Relaxed structures: TaP

A uniaxial stress strained TaP along [100]. Positive strain is tensile. The atoms and the rest of the lattice relaxed, so that the only stress is the imposed one.

TaP (I41md), -1.5% uniaxial strain along [100], relaxed in PBEsol (GPAW):
{"group": "Imm2", "cell": {"a": 3.264, "b": 3.33, "c": 11.357}, "sites": [["P", "2a", 0, 0, 0.6667], ["P", "2b", 0, 0.5, 0.9173], ["Ta", "2a", 0, 0, 0.25], ["Ta", "2b", 0, 0.5, 0.5007]]}

TaP (I41md), -3% uniaxial strain along [100], relaxed in PBEsol (GPAW):
{"group": "Imm2", "cell": {"a": 3.214, "b": 3.353, "c": 11.401}, "sites": [["P", "2a", 0, 0, 0.6662], ["P", "2b", 0, 0.5, 0.9176], ["Ta", "2a", 0, 0, 0.2497], ["Ta", "2b", 0, 0.5, 0.5013]]}

TaP (I41md), -4.5% uniaxial strain along [100], relaxed in PBEsol (GPAW):
{"group": "Imm2", "cell": {"a": 3.164, "b": 3.37, "c": 11.456}, "sites": [["P", "2a", 0, 0, 0.6657], ["P", "2b", 0, 0.5, 0.9177], ["Ta", "2a", 0, 0, 0.2495], ["Ta", "2b", 0, 0.5, 0.502]]}

TaP (I41md), -4.5% uniaxial strain along [100], other dimensions held, relaxed in PBEsol (GPAW):
{"group": "Imm2", "cell": {"a": 3.164, "b": 3.313, "c": 11.296}, "sites": [["P", "2a", 0, 0, 0.9176], ["P", "2b", 0, 0.5, 0.666], ["Ta", "2a", 0, 0, 0.5015], ["Ta", "2b", 0, 0.5, 0.2497]]}
